Crystal record: Hf5Se4 (I4/m)

Hf5Se4 was built from Hf5Te4 (I4/m) by replacing Te by Se.

We optimised the atoms and lattice with plane-wave r2SCAN in our DFT code, keeping the symmetry. For comparison we relaxed it with the hybrid HSE06 (our DFT code) and PBEsol (VASP).

Computing times, on virtual CPUs of a shared AMD EPYC server
Method | k-points | One run
r2SCAN (our DFT code) | 8×8×8 | 3.4 min on 1 CPU
r2SCAN (GPAW) | 8×8×8 | not given
PBEsol (VASP) | 8×8×8 | not given
r2SCAN+SOC (our DFT code) | 8×8×8 | 2.5 min on 4 CPUs
HSE06 (our DFT code) | 8×8×8 | 2.7 min on 16 CPUs
One run is the wall time to compute the 9-atom cell from scratch, at fixed geometry with those k-points, plus any analysis of its bands, orbitals and charges, which differs between methods.

HSE06 tends to make a metal's bands too wide and its moments too large, so a GGA is often nearer to measurement. The density of states is a broadened average over interpolated bands, and can be 20% or more from the value at the Fermi level itself.

The crystal is tetragonal (I4/m). Its primitive cell in JSON:
{"lattice_angstrom": [[0.0, 0.0, -3.5133], [5.2096, -5.2096, -1.7566], [-5.2096, -5.2096, 1.7566]], "species": ["Se", "Se", "Se", "Se", "Hf", "Hf", "Hf", "Hf", "Hf"], "fractional": [[0.726, 0.2224, 0.6744], [0.274, 0.7776, 0.3256], [0.9484, 0.3256, 0.2224], [0.0516, 0.6744, 0.7776], [0.0, 0.0, 0.0], [0.6344, 0.0628, 0.3316], [0.3656, 0.9372, 0.6684], [0.6972, 0.6684, 0.0628], [0.3028, 0.3316, 0.9372]]}

Formation energy (eV/atom): r2SCAN gives −1.060, HSE06 gives −1.047, PBEsol gives −1.035
Volume per atom (Å³): r2SCAN gives 21.19, HSE06 gives 21.20, PBEsol gives 20.50
Density of states at E_F (states/eV per atom): r2SCAN gives 0.39, HSE06 gives 0.27, PBEsol gives 0.42

It has no band gap in r2SCAN, and the states at the Fermi level are mainly Hf d. It has none in HSE06 either. With 11×11×11 k-points in place of 8×8×8, r2SCAN gives a density of states at E_F of 0.43 states/eV per atom. VdW-DF2 in the program VASP disagrees on the volume per atom, giving 22.94 Å³.

At 0 K, the machine-learned potential PET-OMat-S finds no imaginary vibration in a supercell of 18 atoms.